Relaxed structures from a DFT study of In on Ge's site in Ge (Fd-3m)

They can include metastable forms, forms that only their symmetry keeps from distorting, and reference structures, such as a clean host or a free molecule. Many lattices were held, and may come from another functional.

A supercell with the defect (63 Ge and 1 In atoms, charge -1), relaxed in r2SCAN:
64
Lattice="0 0 11.3609 0 -11.3609 0 11.3609 0 0" pbc="T T T"
In 0.71 -10.652 0.709
Ge 6.391 -10.651 0.71
Ge 3.567 -7.795 0.687
Ge 9.215 -7.794 0.732
Ge 0.711 -4.97 0.709
Ge 6.39 -4.972 0.71
Ge 3.569 -2.147 0.732
Ge 9.213 -2.148 0.688
Ge 4.96 -9.232 2.128
Ge 2.127 -6.399 2.128
Ge 7.797 -6.377 2.127
Ge 4.984 -3.563 2.127
Ge 10.653 -3.54 2.128
Ge 7.82 -0.706 2.128
Ge 10.597 -9.176 2.185
Ge 2.184 -0.763 2.184
Ge 6.389 -7.814 3.546
Ge 3.548 -4.972 3.547
Ge 9.235 -4.969 3.547
Ge 6.394 -2.128 3.547
Ge 3.568 -10.673 3.567
Ge 9.215 -10.629 3.567
Ge 0.689 -7.794 3.567
Ge 0.733 -2.147 3.566
Ge 2.128 -9.232 4.962
Ge 7.796 -9.234 4.984
Ge 4.967 -6.392 4.968
Ge 10.654 -6.377 4.984
Ge 2.125 -3.563 4.984
Ge 7.813 -3.547 4.968
Ge 4.983 -0.706 4.985
Ge 10.653 -0.707 4.961
Ge 0.711 -10.651 6.39
Ge 6.391 -10.652 6.39
Ge 3.549 -7.814 6.388
Ge 9.234 -7.814 6.392
Ge 0.71 -4.971 6.39
Ge 6.391 -4.971 6.39
Ge 3.547 -2.128 6.392
Ge 9.235 -2.128 6.388
Ge 4.984 -9.234 7.798
Ge 10.653 -9.233 7.821
Ge 2.126 -6.377 7.798
Ge 7.813 -6.392 7.813
Ge 10.655 -3.563 7.798
Ge 4.967 -3.547 7.813
Ge 2.127 -0.707 7.821
Ge 7.797 -0.706 7.798
Ge 9.214 -10.673 9.213
Ge 3.568 -10.629 9.213
Ge 0.732 -7.794 9.213
Ge 6.394 -7.814 9.233
Ge 3.548 -4.969 9.233
Ge 9.234 -4.972 9.233
Ge 0.688 -2.147 9.214
Ge 6.389 -2.128 9.232
Ge 2.182 -9.176 10.597
Ge 10.595 -0.764 10.597
Ge 7.82 -9.232 10.655
Ge 4.983 -6.377 10.655
Ge 10.653 -6.399 10.654
Ge 7.795 -3.564 10.656
Ge 2.127 -3.54 10.654
Ge 4.961 -0.707 10.654

A supercell with the defect (215 Ge and 1 In atoms, charge -1), relaxed in r2SCAN:
216
Lattice="0 0 17.0413 0 -17.0413 0 17.0413 0 0" pbc="T T T"
In 0.712 -16.333 0.708
Ge 6.388 -16.331 0.71
Ge 12.076 -16.333 0.709
Ge 3.575 -13.469 0.686
Ge 9.232 -13.492 0.709
Ge 14.891 -13.472 0.731
Ge 0.711 -10.657 0.708
Ge 6.408 -10.635 0.708
Ge 12.057 -10.638 0.71
Ge 3.551 -7.811 0.71
Ge 9.232 -7.811 0.71
Ge 14.912 -7.812 0.709
Ge 0.711 -4.967 0.71
Ge 6.405 -4.985 0.711
Ge 12.055 -4.988 0.708
Ge 14.889 -2.154 0.685
Ge 3.571 -2.149 0.734
Ge 9.231 -2.131 0.709
Ge 4.959 -14.913 2.128
Ge 10.653 -14.911 2.13
Ge 2.128 -12.082 2.128
Ge 7.81 -12.07 2.131
Ge 13.47 -12.05 2.126
Ge 4.97 -9.231 2.131
Ge 10.644 -9.224 2.131
Ge 16.332 -9.232 2.13
Ge 2.13 -6.388 2.132
Ge 7.817 -6.397 2.132
Ge 13.49 -6.39 2.131
Ge 4.992 -3.57 2.127
Ge 10.65 -3.55 2.131
Ge 16.334 -3.538 2.128
Ge 7.809 -0.709 2.131
Ge 13.502 -0.708 2.127
Ge 16.272 -14.852 2.189
Ge 2.187 -0.766 2.193
Ge 9.232 -16.332 3.549
Ge 6.386 -13.497 3.544
Ge 3.546 -10.657 3.544
Ge 0.711 -7.812 3.549
Ge 14.917 -4.966 3.544
Ge 12.077 -2.127 3.544
Ge 3.575 -16.355 3.572
Ge 14.891 -16.311 3.57
Ge 0.688 -13.472 3.57
Ge 12.073 -13.49 3.551
Ge 9.231 -10.652 3.55
Ge 14.911 -10.652 3.551
Ge 6.391 -7.812 3.55
Ge 12.072 -7.811 3.55
Ge 3.554 -4.97 3.552
Ge 9.232 -4.971 3.551
Ge 0.735 -2.154 3.572
Ge 6.392 -2.133 3.552
Ge 2.128 -14.914 4.959
Ge 7.81 -14.91 4.971
Ge 13.47 -14.916 4.992
Ge 4.967 -12.073 4.969
Ge 10.65 -12.071 4.971
Ge 16.335 -12.05 4.992
Ge 2.13 -9.231 4.971
Ge 7.809 -9.231 4.971
Ge 13.491 -9.23 4.971
Ge 4.97 -6.391 4.971
Ge 10.651 -6.389 4.971
Ge 16.33 -6.39 4.971
Ge 2.126 -3.572 4.996
Ge 7.811 -3.55 4.972
Ge 13.492 -3.548 4.969
Ge 4.993 -0.706 4.995
Ge 10.651 -0.711 4.971
Ge 16.334 -0.708 4.959
Ge 0.711 -16.333 6.385
Ge 6.408 -16.333 6.406
Ge 12.057 -16.331 6.403
Ge 3.546 -13.497 6.385
Ge 9.231 -13.491 6.39
Ge 14.911 -13.49 6.39
Ge 6.39 -10.653 6.388
Ge 12.072 -10.652 6.389
Ge 0.709 -10.637 6.404
Ge 3.552 -7.812 6.39
Ge 9.231 -7.811 6.389
Ge 14.911 -7.811 6.39
Ge 0.711 -4.988 6.405
Ge 6.391 -4.971 6.39
Ge 12.073 -4.97 6.388
Ge 3.554 -2.133 6.392
Ge 9.232 -2.132 6.39
Ge 14.917 -2.127 6.384
Ge 4.97 -14.91 7.811
Ge 10.644 -14.91 7.818
Ge 16.332 -14.911 7.809
Ge 2.13 -12.07 7.811
Ge 7.809 -12.07 7.81
Ge 13.491 -12.07 7.811
Ge 4.97 -9.231 7.81
Ge 10.651 -9.231 7.811
Ge 16.33 -9.223 7.818
Ge 2.131 -6.397 7.82
Ge 7.81 -6.39 7.811
Ge 13.49 -6.389 7.81
Ge 4.971 -3.55 7.814
Ge 10.651 -3.551 7.81
Ge 16.33 -3.55 7.811
Ge 2.129 -0.709 7.81
Ge 7.818 -0.711 7.82
Ge 13.49 -0.711 7.81
Ge 3.551 -16.332 9.23
Ge 9.232 -16.331 9.23
Ge 14.912 -16.332 9.229
Ge 0.711 -13.492 9.23
Ge 6.391 -13.491 9.229
Ge 12.072 -13.491 9.23
Ge 3.552 -10.651 9.229
Ge 9.231 -10.652 9.23
Ge 14.911 -10.652 9.23
Ge 0.71 -7.811 9.23
Ge 6.391 -7.811 9.23
Ge 12.072 -7.811 9.23
Ge 3.551 -4.97 9.232
Ge 9.231 -4.97 9.231
Ge 14.911 -4.971 9.229
Ge 0.71 -2.131 9.23
Ge 6.391 -2.131 9.232
Ge 12.072 -2.132 9.229
Ge 7.818 -14.91 10.644
Ge 2.131 -9.222 10.644
Ge 16.33 -6.397 10.644
Ge 10.642 -0.711 10.643
Ge 2.13 -14.91 10.654
Ge 13.49 -14.91 10.651
Ge 4.97 -12.07 10.651
Ge 10.651 -12.07 10.652
Ge 16.33 -12.071 10.651
Ge 7.81 -9.23 10.652
Ge 13.49 -9.231 10.652
Ge 4.97 -6.388 10.653
Ge 10.65 -6.39 10.652
Ge 13.49 -3.55 10.651
Ge 2.13 -3.549 10.653
Ge 7.808 -3.55 10.653
Ge 4.969 -0.71 10.653
Ge 16.33 -0.709 10.654
Ge 0.711 -16.332 12.074
Ge 6.405 -16.33 12.056
Ge 12.055 -16.333 12.053
Ge 3.554 -13.489 12.071
Ge 9.232 -13.49 12.07
Ge 14.917 -13.497 12.075
Ge 6.391 -10.651 12.07
Ge 12.073 -10.653 12.071
Ge 0.711 -10.636 12.053
Ge 3.551 -7.809 12.071
Ge 9.231 -7.811 12.071
Ge 14.911 -7.812 12.07
Ge 0.708 -4.985 12.056
Ge 6.388 -4.968 12.073
Ge 12.072 -4.971 12.07
Ge 3.544 -2.125 12.077
Ge 9.23 -2.131 12.071
Ge 14.91 -2.133 12.07
Ge 4.992 -14.915 13.471
Ge 10.65 -14.91 13.491
Ge 16.334 -14.913 13.503
Ge 7.811 -12.069 13.491
Ge 13.492 -12.073 13.493
Ge 2.126 -12.046 13.469
Ge 4.971 -9.228 13.491
Ge 10.651 -9.231 13.491
Ge 16.33 -9.231 13.491
Ge 2.129 -6.388 13.492
Ge 7.808 -6.388 13.491
Ge 13.49 -6.391 13.491
Ge 10.648 -3.55 13.491
Ge 16.336 -3.57 13.471
Ge 4.966 -3.546 13.496
Ge 2.126 -0.704 13.506
Ge 7.808 -0.71 13.492
Ge 13.466 -0.706 13.468
Ge 14.889 -16.356 14.886
Ge 3.571 -16.307 14.892
Ge 9.231 -16.332 14.91
Ge 0.735 -13.469 14.887
Ge 6.392 -13.489 14.908
Ge 12.077 -13.497 14.914
Ge 9.232 -10.651 14.909
Ge 14.917 -10.657 14.914
Ge 3.554 -10.649 14.908
Ge 0.71 -7.811 14.911
Ge 6.391 -7.809 14.91
Ge 12.072 -7.812 14.909
Ge 3.544 -4.964 14.917
Ge 9.229 -4.97 14.91
Ge 14.91 -4.971 14.908
Ge 0.687 -2.149 14.893
Ge 6.384 -2.125 14.917
Ge 12.07 -2.134 14.908
Ge 7.809 -14.91 16.332
Ge 13.502 -14.914 16.333
Ge 2.187 -14.848 16.275
Ge 10.651 -12.07 16.331
Ge 16.334 -12.082 16.333
Ge 4.993 -12.046 16.336
Ge 2.129 -9.231 16.332
Ge 7.818 -9.221 16.33
Ge 13.49 -9.231 16.331
Ge 4.969 -6.388 16.332
Ge 10.642 -6.398 16.33
Ge 16.33 -6.388 16.332
Ge 13.466 -3.573 16.336
Ge 2.126 -3.536 16.337
Ge 7.808 -3.549 16.332
Ge 16.268 -0.765 16.275
Ge 4.957 -0.705 16.337
Ge 10.651 -0.71 16.332

A supercell with the defect (63 Ge and 1 In atoms, charge -1), relaxed in HSE06 with r2SCAN's correction to the forces for the k-mesh:
64
Lattice="0 0 11.3504 0 -11.3504 0 11.3504 0 0" pbc="T T T"
In 0.711 -10.642 0.708
Ge 6.385 -10.642 0.709
Ge 3.565 -7.787 0.686
Ge 9.205 -7.786 0.731
Ge 0.71 -4.966 0.709
Ge 6.386 -4.966 0.708
Ge 3.566 -2.147 0.73
Ge 9.206 -2.145 0.687
Ge 4.955 -9.223 2.127
Ge 2.124 -6.394 2.126
Ge 7.789 -6.369 2.126
Ge 4.978 -3.56 2.126
Ge 10.643 -3.536 2.127
Ge 7.812 -0.706 2.126
Ge 10.585 -9.167 2.183
Ge 2.183 -0.764 2.183
Ge 6.383 -7.807 3.543
Ge 3.544 -4.969 3.543
Ge 9.226 -4.964 3.543
Ge 6.388 -2.126 3.543
Ge 3.565 -10.664 3.564
Ge 9.205 -10.62 3.564
Ge 0.688 -7.787 3.563
Ge 0.732 -2.146 3.564
Ge 2.124 -9.224 4.957
Ge 7.789 -9.224 4.98
Ge 4.962 -6.387 4.964
Ge 10.644 -6.37 4.981
Ge 2.124 -3.559 4.98
Ge 7.805 -3.544 4.964
Ge 4.979 -0.705 4.98
Ge 10.643 -0.706 4.958
Ge 0.71 -10.641 6.385
Ge 6.386 -10.642 6.384
Ge 3.544 -7.808 6.381
Ge 9.226 -7.807 6.386
Ge 0.711 -4.966 6.384
Ge 6.385 -4.967 6.384
Ge 3.545 -2.126 6.386
Ge 9.226 -2.126 6.382
Ge 4.979 -9.225 7.79
Ge 10.642 -9.223 7.814
Ge 2.124 -6.371 7.791
Ge 7.805 -6.386 7.807
Ge 10.644 -3.56 7.79
Ge 4.962 -3.544 7.807
Ge 2.125 -0.706 7.813
Ge 7.79 -0.704 7.791
Ge 9.206 -10.663 9.205
Ge 3.566 -10.621 9.203
Ge 0.732 -7.787 9.204
Ge 6.388 -7.807 9.224
Ge 3.545 -4.965 9.224
Ge 9.226 -4.969 9.224
Ge 0.689 -2.147 9.203
Ge 6.384 -2.126 9.224
Ge 2.183 -9.167 10.586
Ge 7.812 -9.223 10.645
Ge 4.979 -6.37 10.646
Ge 10.643 -6.393 10.645
Ge 7.79 -3.559 10.646
Ge 2.125 -3.537 10.644
Ge 10.586 -0.763 10.587
Ge 4.956 -0.707 10.644

A supercell with the defect (63 Ge and 1 In atoms, charge -1), relaxed in PBEsol with r2SCAN's correction to the forces for the k-mesh:
64
Lattice="0 0 11.4023 0 -11.4023 0 11.4023 0 0" pbc="T T T"
In 0.715 -10.69 0.712
Ge 6.414 -10.69 0.712
Ge 3.58 -7.824 0.689
Ge 9.249 -7.824 0.734
Ge 0.713 -4.989 0.712
Ge 6.416 -4.989 0.713
Ge 3.58 -2.155 0.734
Ge 9.25 -2.154 0.69
Ge 4.978 -9.266 2.136
Ge 2.135 -6.423 2.136
Ge 7.826 -6.4 2.135
Ge 5 -3.576 2.135
Ge 10.691 -3.552 2.136
Ge 7.847 -0.71 2.136
Ge 10.639 -9.215 2.188
Ge 2.187 -0.761 2.189
Ge 3.581 -10.713 3.579
Ge 9.249 -10.669 3.578
Ge 0.691 -7.825 3.578
Ge 6.413 -7.843 3.559
Ge 3.561 -4.992 3.559
Ge 9.269 -4.988 3.56
Ge 0.735 -2.155 3.579
Ge 6.416 -2.136 3.559
Ge 2.134 -9.266 4.979
Ge 7.826 -9.266 5.002
Ge 4.985 -6.416 4.987
Ge 10.694 -6.399 5.002
Ge 2.134 -3.575 5.003
Ge 7.84 -3.56 4.986
Ge 5.002 -0.707 5.003
Ge 10.691 -0.71 4.979
Ge 0.713 -10.69 6.413
Ge 6.416 -10.689 6.413
Ge 3.561 -7.843 6.411
Ge 9.269 -7.842 6.414
Ge 0.714 -4.989 6.413
Ge 6.414 -4.989 6.413
Ge 3.562 -2.135 6.415
Ge 9.268 -2.136 6.411
Ge 5.001 -9.267 7.827
Ge 2.133 -6.399 7.827
Ge 7.841 -6.416 7.842
Ge 4.985 -3.56 7.843
Ge 10.691 -3.576 7.826
Ge 2.134 -0.709 7.85
Ge 7.825 -0.708 7.827
Ge 10.691 -9.266 7.85
Ge 3.58 -10.669 9.247
Ge 9.25 -10.713 9.248
Ge 0.735 -7.824 9.247
Ge 0.691 -2.155 9.246
Ge 6.416 -7.842 9.266
Ge 3.561 -4.987 9.267
Ge 9.268 -4.992 9.267
Ge 6.412 -2.136 9.267
Ge 2.187 -9.214 10.64
Ge 10.641 -0.761 10.641
Ge 7.848 -9.266 10.692
Ge 5.002 -6.399 10.695
Ge 10.691 -6.423 10.693
Ge 2.134 -3.552 10.693
Ge 7.826 -3.575 10.694
Ge 4.977 -0.709 10.693
